Relaxed structures: BaAl2P2

In BaAl2P2, one P atom in 12 was replaced by Ge, As or Se. All runs used one cell of 30 atoms, in which the atoms and the lattice relaxed.

BaAl2P2 (P63/mmc), relaxed in PBE (VASP):
{"group": "P6_3/mmc", "cell": {"a": 3.973, "c": 17.901}, "sites": [["Al", "4f", "1/3", "2/3", 0.6774], ["Ba", "2a", 0, 0, 0], ["P", "4f", "1/3", "2/3", 0.1252]]}

Ge substituting for P in BaAl2P2 (P63/mmc), 1 in 12, relaxed in PBE (VASP):
{"group": "P31m", "cell": {"a": 6.931, "c": 17.814}, "sites": [["Al", "1a", 0, 0, 0.1773], ["Al", "1a", 0, 0, 0.3233], ["Al", "2b", "1/3", "2/3", 0.1772], ["Al", "2b", "1/3", "2/3", 0.3232], ["Al", "3c", 0, 0.3331, 0.8219], ["Al", "3c", 0, 0.3455, 0.6753], ["Ba", "3c", 0, 0.6635, 0.5019], ["Ba", "3c", 0, 0.6667, 0.9998], ["Ge", "1a", 0, 0, 0.6293], ["P", "1a", 0, 0, 0.8738], ["P", "2b", "1/3", "2/3", 0.6266], ["P", "2b", "1/3", "2/3", 0.874], ["P", "3c", 0, 0.3331, 0.3744], ["P", "3c", 0, 0.3332, 0.1249]]}

As substituting for P in BaAl2P2 (P63/mmc), 1 in 12, relaxed in PBE (VASP):
{"group": "P31m", "cell": {"a": 6.903, "c": 17.924}, "sites": [["Al", "1a", 0, 0, 0.1771], ["Al", "1a", 0, 0, 0.3219], ["Al", "2b", "1/3", "2/3", 0.1771], ["Al", "2b", "1/3", "2/3", 0.322], ["Al", "3c", 0, 0.335, 0.8235], ["Al", "3c", 0, 0.3449, 0.6786], ["As", "1a", 0, 0, 0.6259], ["Ba", "3c", 0, 0.6645, 0.4988], ["Ba", "3c", 0, 0.6674, 0.0003], ["P", "1a", 0, 0, 0.8741], ["P", "2b", "1/3", "2/3", 0.6247], ["P", "2b", "1/3", "2/3", 0.8761], ["P", "3c", 0, 0.3329, 0.374], ["P", "3c", 0, 0.3335, 0.1252]]}

Se substituting for P in BaAl2P2 (P63/mmc), 1 in 12, relaxed in PBE (VASP):
{"group": "P31m", "cell": {"a": 6.878, "c": 17.995}, "sites": [["Al", "1a", 0, 0, 0.1772], ["Al", "1a", 0, 0, 0.3217], ["Al", "2b", "1/3", "2/3", 0.177], ["Al", "2b", "1/3", "2/3", 0.3213], ["Al", "3c", 0, 0.3353, 0.825], ["Al", "3c", 0, 0.361, 0.6813], ["Ba", "3c", 0, 0.6665, 0.4948], ["Ba", "3c", 0, 0.6675, 0.0016], ["P", "1a", 0, 0, 0.8731], ["P", "2b", "1/3", "2/3", 0.6226], ["P", "2b", "1/3", "2/3", 0.8762], ["P", "3c", 0, 0.3335, 0.1254], ["P", "3c", 0, 0.3339, 0.3729], ["Se", "1a", 0, 0, 0.631]]}
